Relaxed structures: Cu2AlGaTe4

In Cu2AlGaTe4, every Te atom was replaced by S or Se. Each began in the structure of Cu2AlGaTe4, and the atoms and the lattice relaxed within its symmetry.

Cu2AlGaTe4 (I-4), relaxed in HSE06 (our DFT code):
{"group": "I-4", "cell": {"a": 6.068, "c": 12.018}, "sites": [["Al", "2b", 0, 0, 0.5], ["Cu", "2a", 0, 0, 0], ["Cu", "2c", 0, 0.5, 0.25], ["Ga", "2d", 0, 0.5, 0.75], ["Te", "8g", 0.2447, 0.7495, 0.1246]]}

Cu2AlGaTe4 (I-4), relaxed in LDA (CP2K):
{"group": "I-4", "cell": {"a": 5.967, "c": 11.885}, "sites": [["Al", "2b", 0, 0, 0.5], ["Cu", "2a", 0, 0, 0], ["Cu", "2c", 0, 0.5, 0.25], ["Ga", "2d", 0, 0.5, 0.75], ["Te", "8g", 0.2379, 0.7494, 0.1246]]}

Cu2AlGaS4 (I-4), relaxed in PBEsol+U (VASP):
{"group": "I-4", "cell": {"a": 5.281, "c": 10.44}, "sites": [["Al", "2b", 0, 0, 0.5], ["Cu", "2a", 0, 0, 0], ["Cu", "2c", 0, 0.5, 0.25], ["Ga", "2d", 0, 0.5, 0.75], ["S", "8g", 0.2484, 0.2496, 0.3759]]}

Cu2AlGaS4 (I-4), relaxed in LDA (CP2K):
{"group": "I-4", "cell": {"a": 5.227, "c": 10.382}, "sites": [["Al", "2b", 0, 0, 0.5], ["Cu", "2a", 0, 0, 0], ["Cu", "2c", 0, 0.5, 0.25], ["Ga", "2d", 0, 0.5, 0.75], ["S", "8g", 0.2477, 0.252, 0.3761]]}

Cu2AlGaSe4 (I-4), relaxed in PBEsol+U (VASP):
{"group": "I-4", "cell": {"a": 5.579, "c": 11.026}, "sites": [["Al", "2b", 0, 0, 0.5], ["Cu", "2a", 0, 0, 0], ["Cu", "2c", 0, 0.5, 0.25], ["Ga", "2d", 0, 0.5, 0.75], ["Se", "8g", 0.2464, 0.7488, 0.1242]]}

Cu2AlGaSe4 (I-4), relaxed in LDA (CP2K):
{"group": "I-4", "cell": {"a": 5.531, "c": 10.975}, "sites": [["Al", "2b", 0, 0, 0.5], ["Cu", "2a", 0, 0, 0], ["Cu", "2c", 0, 0.5, 0.25], ["Ga", "2d", 0, 0.5, 0.75], ["Se", "8g", 0.2448, 0.7482, 0.124]]}
